In5GaN6 (Pmm2)

In5GaN6 was built from In5AlN6 (Pmm2; itself made from InN by substitution) by replacing Al by Ga.

Structure relaxed by PBE in a DFT program. Relaxed separately: the machine-learned potential MACE-MPA-0 and r2SCAN.

Computing times, on virtual CPUs of a shared Intel Xeon (Granite Rapids) server
Method | k-points | One run
PBE | 7×3×5 | 2 min on 1 CPU
r2SCAN | 7×3×5 | 2 min on 1 CPU
MACE-MPA-0 | n/a | 1.2 s on 1 CPU
One run is the wall time to compute the 12-atom cell from scratch, at fixed geometry with those k-points, plus any analysis of its bands, orbitals and charges, which differs between methods.

The hardness isn't simulated, but is estimated as 0.151 times the shear modulus, by Teter's empirical rule. In tests on known covalent crystals, that was typically within 20% of the measured hardness, and at times 50% off. It leaves out the hardening of real samples by alloying, dopants and other defects.

The crystal is orthorhombic (Pmm2). Its primitive cell in extended XYZ format, in Å:
12
Lattice="3.5033 0 0 0 10.5582 0 0 0 4.9644" pbc="T T T"
N 1.752 0 1.286
N 0 8.76 3.764
N 1.752 6.891 1.297
N 0 5.279 3.519
N 1.752 3.667 1.297
N 0 1.798 3.764
Ga 1.752 5.279 2.449
In 0 0 0.009
In 1.752 8.736 2.486
In 0 6.946 4.956
In 0 3.612 4.956
In 1.752 1.823 2.486

In has 4 N at 2.17 to 2.20 Å; Ga has 4 N at 1.98 to 2.05 Å.

Property | PBE | MACE-MPA-0 | r2SCAN
Formation energy (eV/atom) | 0.058 | −0.023 | −0.153
Volume per atom (Å³) | 15.30 | 15.35 | 14.84
Bulk modulus (GPa) | 127 | 119 | 145
Vickers hardness estimate (GPa) | n/a | 7.8 | 9.2
Shear modulus (GPa) | n/a | 52 | 61
Debye temperature from elasticity (K) | n/a | 377 | 407
Highest TO phonon at Γ (cm⁻¹) | 588 | 600 | 628

It has no band gap in PBE. The tight-binding model GFN1-xTB disagrees on the shear modulus, giving 34 GPa.

At 0 K, PBE finds no imaginary vibration at the zone centre. In PBE it is unstable against its elements.